Relaxed structures: Ge2Sb2Se5

One point defect at a time was put into a sheet of Ge2Sb2Se5: Sb-on-Ge antisite; Se vacancy (next to 3 Ge and 3 Sb). The perfect cell has 36 atoms. Its lattice was held, and the atoms relaxed.

A sheet of Ge2Sb2Se5, relaxed in r2SCAN (VASP):
36
Lattice="8.0174 0 0 -4.0087 6.9432 0 0 0 26.4152" pbc="T T F"
Se 0 2.314 6.533
Se 4.009 2.314 6.533
Se -2.004 5.786 6.533
Se 2.004 5.786 6.533
Sb 0 0 8.067
Sb 4.009 0 8.067
Sb -2.004 3.472 8.067
Sb 2.004 3.472 8.067
Se 2.004 1.157 10
Se 6.013 1.157 10
Se 0 4.629 10
Se 4.009 4.629 10
Ge 0 2.314 11.575
Ge 4.009 2.314 11.575
Ge -2.004 5.786 11.575
Ge 2.004 5.786 11.575
Se 0 0 13.208
Se 4.009 0 13.208
Se -2.004 3.472 13.208
Se 2.004 3.472 13.208
Ge 2.004 1.157 14.84
Ge 6.013 1.157 14.84
Ge 0 4.629 14.84
Ge 4.009 4.629 14.84
Se 0 2.314 16.415
Se 4.009 2.314 16.415
Se -2.004 5.786 16.415
Se 2.004 5.786 16.415
Sb 0 0 18.348
Sb 4.009 0 18.348
Sb -2.004 3.472 18.348
Sb 2.004 3.472 18.348
Se 2.004 1.157 19.882
Se 6.013 1.157 19.882
Se 0 4.629 19.882
Se 4.009 4.629 19.882

A sheet of Ge2Sb2Se5, relaxed in PBEsol (VASP):
36
Lattice="7.9375 0 0 -3.9688 6.8741 0 0 0 26.4152" pbc="T T F"
Se 0 2.291 6.572
Se 3.969 2.291 6.572
Se -1.984 5.728 6.572
Se 1.984 5.728 6.572
Sb 0 0 8.119
Sb 3.969 0 8.119
Sb -1.984 3.437 8.119
Sb 1.984 3.437 8.119
Se 1.984 1.146 10.032
Se 5.953 1.146 10.032
Se 0 4.583 10.032
Se 3.969 4.583 10.032
Ge 0 2.291 11.591
Ge 3.969 2.291 11.591
Ge -1.984 5.728 11.591
Ge 1.984 5.728 11.591
Se 0 0 13.208
Se 3.969 0 13.208
Se -1.984 3.437 13.208
Se 1.984 3.437 13.208
Ge 1.984 1.146 14.824
Ge 5.953 1.146 14.824
Ge 0 4.583 14.824
Ge 3.969 4.583 14.824
Se 0 2.291 16.383
Se 3.969 2.291 16.383
Se -1.984 5.728 16.383
Se 1.984 5.728 16.383
Sb 0 0 18.296
Sb 3.969 0 18.296
Sb -1.984 3.437 18.296
Sb 1.984 3.437 18.296
Se 1.984 1.146 19.843
Se 5.953 1.146 19.843
Se 0 4.583 19.843
Se 3.969 4.583 19.843

A sheet of Ge2Sb2Se5, relaxed in rev-vdW-DF2 (CP2K):
36
Lattice="8.1052 0 0 -4.0526 7.0193 0 0 0 26.4152" pbc="T T F"
Se 0 2.34 6.421
Se 4.053 2.34 6.421
Se -2.026 5.849 6.421
Se 2.026 5.849 6.421
Sb 0 0 7.995
Sb 4.053 0 7.995
Sb -2.026 3.51 7.995
Sb 2.026 3.51 7.995
Se 2.026 1.17 9.956
Se 6.079 1.17 9.956
Se 0 4.68 9.956
Se 4.053 4.68 9.956
Ge 0 2.34 11.549
Ge 4.053 2.34 11.549
Ge -2.026 5.849 11.549
Ge 2.026 5.849 11.549
Se 0 0 13.208
Se 4.053 0 13.208
Se -2.026 3.51 13.208
Se 2.026 3.51 13.208
Ge 2.026 1.17 14.866
Ge 6.079 1.17 14.866
Ge 0 4.68 14.866
Ge 4.053 4.68 14.866
Se 0 2.34 16.459
Se 4.053 2.34 16.459
Se -2.026 5.849 16.459
Se 2.026 5.849 16.459
Sb 0 0 18.42
Sb 4.053 0 18.42
Sb -2.026 3.51 18.42
Sb 2.026 3.51 18.42
Se 2.026 1.17 19.994
Se 6.079 1.17 19.994
Se 0 4.68 19.994
Se 4.053 4.68 19.994

A neutral Sb-on-Ge antisite in a sheet of Ge2Sb2Se5, 36-atom cell, relaxed in r2SCAN (VASP):
36
Lattice="8.0174 0 0 -4.0087 6.9432 0 0 0 26.4152" pbc="T T F"
Se 0 2.314 6.484
Se 4.009 2.335 6.462
Se -2.022 5.776 6.462
Se 2.022 5.776 6.462
Sb 4.009 0 7.971
Sb 2.016 3.478 7.996
Sb 6.002 3.478 7.996
Sb 4.009 6.93 7.996
Se 2.05 1.131 9.936
Se 5.967 1.131 9.936
Se 0 4.682 9.936
Se 4.009 4.629 9.973
Ge 4.009 2.311 11.549
Ge -2.001 5.788 11.549
Ge 2.001 5.788 11.549
Sb 0 2.314 11.624
Se 4.009 0 13.215
Se 2.029 3.486 13.225
Se 5.988 3.486 13.225
Se 4.009 6.915 13.225
Ge 2.02 1.148 14.869
Ge 5.997 1.148 14.869
Ge 0 4.647 14.869
Ge 4.009 4.629 14.996
Se 0 2.314 16.443
Se 4.009 2.317 16.444
Se -2.007 5.785 16.444
Se 2.007 5.785 16.444
Sb 0 0.011 18.398
Sb 4.009 0 18.426
Sb -1.995 3.466 18.398
Sb 1.995 3.466 18.398
Se 1.999 1.16 19.931
Se 6.018 1.16 19.931
Se 0 4.623 19.931
Se 4.009 4.629 19.912

A neutral Sb-on-Ge antisite in a sheet of Ge2Sb2Se5, 36-atom cell, relaxed in PBEsol (VASP):
36
Lattice="7.9375 0 0 -3.9688 6.8741 0 0 0 26.4152" pbc="T T F"
Se 0 2.291 6.54
Se 3.969 2.318 6.501
Se -2.007 5.715 6.501
Se 2.007 5.715 6.501
Sb 3.969 0 7.987
Sb 1.993 3.442 8.068
Sb 5.944 3.442 8.068
Sb 3.969 6.864 8.068
Se 2.033 1.118 9.967
Se 5.905 1.118 9.967
Se 0 4.638 9.967
Se 3.969 4.583 10.012
Sb 0 2.291 11.611
Ge 3.969 2.295 11.587
Ge -1.987 5.727 11.587
Ge 1.987 5.727 11.587
Se 3.969 0 13.21
Se 2.024 3.46 13.237
Se 5.913 3.46 13.237
Se 3.969 6.828 13.237
Ge 2.001 1.136 14.856
Ge 5.937 1.136 14.856
Ge 0 4.602 14.856
Ge 3.969 4.583 14.952
Se 0 2.291 16.397
Se 3.969 2.285 16.412
Se -1.979 5.731 16.412
Se 1.979 5.731 16.412
Sb 0 0.01 18.336
Sb -1.976 3.432 18.336
Sb 1.976 3.432 18.336
Sb 3.969 0 18.361
Se 1.977 1.15 19.883
Se 5.96 1.15 19.883
Se 0 4.574 19.883
Se 3.969 4.583 19.862

A neutral Sb-on-Ge antisite in a sheet of Ge2Sb2Se5, 36-atom cell, relaxed in rev-vdW-DF2 (CP2K):
36
Lattice="8.1052 0 0 -4.0526 7.0193 0 0 0 26.4152" pbc="T T F"
Se 0 2.34 6.381
Se 4.053 2.364 6.351
Se -2.047 5.837 6.351
Se 2.047 5.837 6.351
Sb 4.053 0 7.875
Sb 2.034 3.514 7.939
Sb 6.071 3.514 7.939
Sb 4.053 7.01 7.939
Se 2.072 1.143 9.894
Se 6.033 1.143 9.894
Se 0 4.732 9.894
Se 4.053 4.68 9.933
Ge 4.053 2.342 11.537
Ge -2.028 5.848 11.537
Ge 2.028 5.848 11.537
Sb 0 2.34 11.582
Se 4.053 0 13.211
Se 2.061 3.53 13.231
Se 6.044 3.53 13.231
Se 4.053 6.979 13.231
Ge 2.042 1.161 14.895
Ge 6.063 1.161 14.895
Ge 0 4.698 14.895
Ge 4.053 4.68 15.007
Se 0 2.34 16.477
Se 4.053 2.337 16.485
Se -2.023 5.851 16.485
Se 2.024 5.851 16.485
Sb 0 0.01 18.463
Sb 4.053 0 18.49
Sb -2.018 3.505 18.463
Sb 2.018 3.505 18.463
Se 2.02 1.174 20.038
Se 6.085 1.174 20.038
Se 0 4.672 20.038
Se 4.053 4.68 20.018

A neutral Se vacancy (next to 3 Ge and 3 Sb) in a sheet of Ge2Sb2Se5, 36-atom cell, relaxed in r2SCAN (VASP):
35
Lattice="8.0174 0 0 -4.0087 6.9432 0 0 0 26.4152" pbc="T T F"
Se 0 2.315 6.47
Se 4.009 2.315 6.47
Se -2.004 5.786 6.47
Se 2.004 5.786 6.777
Sb -2.004 3.472 7.954
Sb 0.17 0.098 8.077
Sb 3.838 0.098 8.077
Sb 2.004 3.275 8.077
Se 6.013 1.146 9.965
Se 0.01 4.634 9.965
Se 3.999 4.634 9.965
Ge 2.004 5.786 11.269
Ge -0.062 2.35 11.598
Ge 4.071 2.35 11.598
Ge -2.004 5.715 11.598
Se -2.004 3.472 13
Se 0.05 0.029 13.202
Se 3.959 0.029 13.202
Se 2.004 3.414 13.202
Ge 2.004 1.157 14.515
Ge 6.013 1.116 14.963
Ge 0.035 4.649 14.963
Ge 3.973 4.649 14.963
Se -0.061 2.349 16.445
Se 4.069 2.349 16.445
Se -2.004 5.716 16.445
Se 2.004 5.786 16.423
Sb -2.004 3.472 18.147
Sb 2.004 3.486 18.49
Sb 0.013 6.936 18.49
Sb 3.996 6.936 18.49
Se 6.013 1.119 19.925
Se 0.033 4.648 19.925
Se 3.976 4.648 19.925
Se 2.004 1.157 19.991

A neutral Se vacancy (next to 3 Ge and 3 Sb) in a sheet of Ge2Sb2Se5, 36-atom cell, relaxed in PBEsol (VASP):
35
Lattice="7.9375 0 0 -3.9688 6.8741 0 0 0 26.4152" pbc="T T F"
Se 0.008 2.287 6.585
Se 3.961 2.287 6.585
Se -1.984 5.738 6.585
Se 1.984 5.728 6.933
Sb -1.984 3.437 8.115
Sb 0.157 0.09 8.214
Sb 3.812 0.09 8.214
Sb 1.984 3.256 8.214
Se 5.953 1.151 10.038
Se -0.005 4.58 10.038
Se 3.974 4.58 10.038
Ge 1.984 5.728 11.503
Ge -0.038 2.314 11.603
Ge 4.007 2.314 11.603
Ge -1.984 5.684 11.603
Se -1.984 3.437 13.042
Se 0.009 0.005 13.195
Se 3.96 0.005 13.195
Se 1.984 3.426 13.195
Ge 1.984 1.146 14.705
Ge 5.953 1.097 14.847
Ge 0.042 4.607 14.847
Ge 3.927 4.607 14.847
Se -0.015 2.3 16.346
Se 3.983 2.3 16.346
Se -1.984 5.712 16.346
Se 1.984 5.728 16.361
Sb -1.984 3.437 18.206
Sb 0.01 0.006 18.295
Sb 3.959 0.006 18.295
Sb 1.984 3.426 18.295
Se 1.984 1.146 19.85
Se 5.953 1.139 19.799
Se 0.006 4.586 19.799
Se 3.963 4.586 19.799

A neutral Se vacancy (next to 3 Ge and 3 Sb) in a sheet of Ge2Sb2Se5, 36-atom cell, relaxed in rev-vdW-DF2 (CP2K):
35
Lattice="8.1052 0 0 -4.0526 7.0193 0 0 0 26.4152" pbc="T T F"
Se 0.01 2.334 6.421
Se 4.043 2.334 6.421
Se -2.026 5.861 6.421
Se 2.026 5.849 6.702
Sb -2.026 3.51 7.951
Sb 0.143 0.082 8.07
Sb 3.91 0.082 8.07
Sb 2.026 3.345 8.07
Se 6.079 1.171 9.959
Se -0.001 4.679 9.959
Se 4.054 4.679 9.959
Ge 2.026 5.849 11.408
Ge -0.035 2.36 11.564
Ge 4.087 2.36 11.564
Ge -2.026 5.81 11.564
Se -2.026 3.51 13.027
Se 0.019 0.011 13.203
Se 4.034 0.011 13.203
Se 2.026 3.488 13.203
Ge 2.026 1.17 14.695
Ge 6.079 1.131 14.912
Ge 0.034 4.699 14.912
Ge 4.019 4.699 14.912
Se -0.021 2.352 16.441
Se 4.073 2.352 16.441
Se -2.026 5.826 16.441
Se 2.026 5.849 16.432
Sb -2.026 3.51 18.3
Sb 0.004 0.002 18.448
Sb 4.049 0.002 18.448
Sb 2.026 3.505 18.448
Se 2.026 1.17 20.013
Se 6.079 1.165 19.967
Se 0.005 4.682 19.967
Se 4.048 4.682 19.967
